Relaxed structures: Sn3ZnO4

In Sn3ZnO4, every Zn atom was replaced by Mg or Cd. Each began in the structure of Sn3ZnO4, and the atoms and the lattice relaxed within its symmetry.

Sn3MgO4 (Amm2), relaxed in PBE+D3(BJ) (VASP):
{"group": "Amm2", "cell": {"a": 3.906, "b": 7.546, "c": 9.398}, "sites": [["Mg", "2a", 0, 0, 0.6996], ["O", "2b", 0.5, 0, 0.2232], ["O", "2b", 0.5, 0, 0.7535], ["O", "4d", 0, 0.2411, 0.2443], ["Sn", "2a", 0, 0, 0.1106], ["Sn", "4e", 0.5, 0.2388, 0.3623]]}

Sn3CdO4 (Amm2), held on the lattice of Sn3ZnO4, relaxed in PBE+D3(BJ) (VASP):
{"group": "Amm2", "cell": {"a": 3.968, "b": 7.457, "c": 9.425}, "sites": [["Cd", "2a", 0, 0, 0.6406], ["O", "2b", 0.5, 0, 0.2294], ["O", "2b", 0.5, 0, 0.7573], ["O", "4d", 0, 0.2322, 0.2593], ["Sn", "2a", 0, 0, 0.1206], ["Sn", "4e", 0.5, 0.2433, 0.3667]]}
